Relaxed structures: In2S3

The crystal structure of In2S3 was changed from I41/amd to Imm2 or R-3c. The composition was held, and the atoms and the lattice relaxed within each structure's symmetry.

In2S3 (Imm2), relaxed in LDA (VASP):
{"group": "Imm2", "cell": {"a": 3.886, "b": 11.702, "c": 5.37}, "sites": [["In", "4d", 0, 0.1571, 0.9898], ["S", "2a", 0, 0, 0.7077], ["S", "4d", 0, 0.3464, 0.7813]]}

In2S3 (R-3c), relaxed in LDA (VASP):
{"group": "R-3c", "cell": {"a": 6.527, "c": 17.466}, "sites": [["In", "12c", 0, 0, 0.1443], ["S", "18e", 0, 0.2969, 0.75]]}
